Relaxed structures: MnAl6

In MnAl6, every Al atom was replaced by Zn or Ga. Each began in the structure of MnAl6, and the atoms and the lattice relaxed within its symmetry.

MnAl6 (Cmcm), relaxed in MS2 (VASP):
{"group": "Cmcm", "cell": {"a": 7.482, "b": 6.41, "c": 8.724}, "sites": [["Al", "8e", 0.1739, 0.5, 0], ["Al", "8f", 0, 0.1404, 0.1], ["Al", "8g", 0.1826, 0.2147, 0.75], ["Mn", "4c", 0, 0.4577, 0.25]]}

MnZn6 (Cmmm), spin-polarized, relaxed in MS2 (VASP):
{"group": "Cmmm", "cell": {"a": 6.569, "b": 7.931, "c": 3.921}, "sites": [["Mn", "2c", 0, 0.5, 0.5], ["Zn", "4f", 0.25, 0.25, 0.5], ["Zn", "4g", 0.1987, 0, 0], ["Zn", "4i", 0, 0.2861, 0]]}

MnGa6 (Cmcm), relaxed in PBEsol (GPAW) (doubtful):
{"group": "Cmcm", "cell": {"a": 7.504, "b": 6.467, "c": 8.923}, "sites": [["Ga", "8e", 0.1727, 0.5, 0], ["Ga", "8f", 0, 0.1281, 0.1023], ["Ga", "8g", 0.182, 0.2273, 0.75], ["Mn", "4c", 0, 0.4439, 0.25]]}

MnGa6 (Cmcm), held on the lattice of MnAl6, relaxed in PBEsol (GPAW):
{"group": "Cmcm", "cell": {"a": 7.497, "b": 6.427, "c": 8.763}, "sites": [["Ga", "8e", 0.173, 0.5, 0], ["Ga", "8f", 0, 0.1293, 0.1015], ["Ga", "8g", 0.1815, 0.2253, 0.75], ["Mn", "4c", 0, 0.4457, 0.25]]}
